Relaxed structures: Ta3Al5

In Ta3Al5, one Al atom in 20 (next to 6 Al and 6 Ta) was replaced by Si or Ge. All runs used one cell of 32 atoms, in which the atoms and the lattice relaxed.

Si substituting for Al (next to 6 Al and 6 Ta) in Ta3Al5 (P4/mmm), 1 in 20, relaxed in PBE (VASP):
32
Lattice="-5.619 0 -5.619 -5.6178 0 5.6178 0.0006 8.2844 5.6184" pbc="T T T"
Ta -5.622 0.005 -2.813
Al -7.02 2.068 -1.41
Al -4.214 2.067 -1.405
Ta -8.488 0.051 -0.061
Ta -2.806 0.005 0.003
Ta -8.429 4.124 -0.003
Ta -5.621 4.137 0.002
Ta -2.806 4.133 0.003
Al -5.64 8.264 0.021
Al -9.837 2.068 1.406
Al -7.023 2.055 1.404
Al -4.209 2.068 1.401
Al -1.404 2.074 1.404
Al -7.023 6.2 1.404
Al -4.21 6.212 1.404
Ta -8.424 4.137 2.805
Ta -5.616 4.124 2.81
Ta -2.817 4.135 2.817
Ta -0.003 4.133 2.806
Al -8.406 8.264 2.787
Ta -5.558 0.051 2.868
Al -7.026 2.068 4.218
Si -4.213 2.123 4.213
Al -9.832 6.203 4.213
Al -7.023 6.212 4.216
Al -4.213 6.222 4.213
Al -1.404 6.212 4.21
Ta -5.61 4.135 5.61
Al -5.638 8.281 5.638
Al -7.022 6.226 7.022
Al -4.216 6.212 7.023
Al -8.406 8.281 8.406

Ge substituting for Al (next to 6 Al and 6 Ta) in Ta3Al5 (P4/mmm), 1 in 20, relaxed in PBE (VASP):
32
Lattice="-5.6296 0 -5.6296 -5.6174 0 5.6174 0.0061 8.3126 5.6235" pbc="T T T"
Ta -5.626 0.005 -2.818
Al -7 2.078 -1.415
Al -4.219 2.084 -1.41
Ta -8.466 0.031 -0.04
Ta -2.812 0.005 -0.003
Ta -8.43 4.148 -0.004
Ta -5.624 4.162 -0.006
Al -5.646 8.271 0.016
Al -9.841 2.078 1.426
Al -7.028 2.071 1.398
Al -4.214 2.078 1.371
Al -1.404 2.081 1.404
Al -7.028 6.225 1.398
Al -4.21 6.232 1.406
Ta -5.59 0.031 2.836
Ta -5.626 4.148 2.8
Ta -8.432 4.162 2.802
Ta -2.811 4.156 2.811
Al -8.41 8.271 2.78
Al -7.055 2.078 4.212
Ge -4.213 2.112 4.213
Al -9.837 6.233 4.207
Al -7.02 6.232 4.216
Al -4.213 6.236 4.213
Al -1.406 6.232 4.21
Ta -8.423 4.161 5.62
Ta -5.615 4.156 5.615
Al -5.629 8.305 5.629
Al -7.022 6.24 7.022
Al -4.216 6.232 7.02
Ta -5.62 4.161 8.423
Al -8.415 8.305 8.415
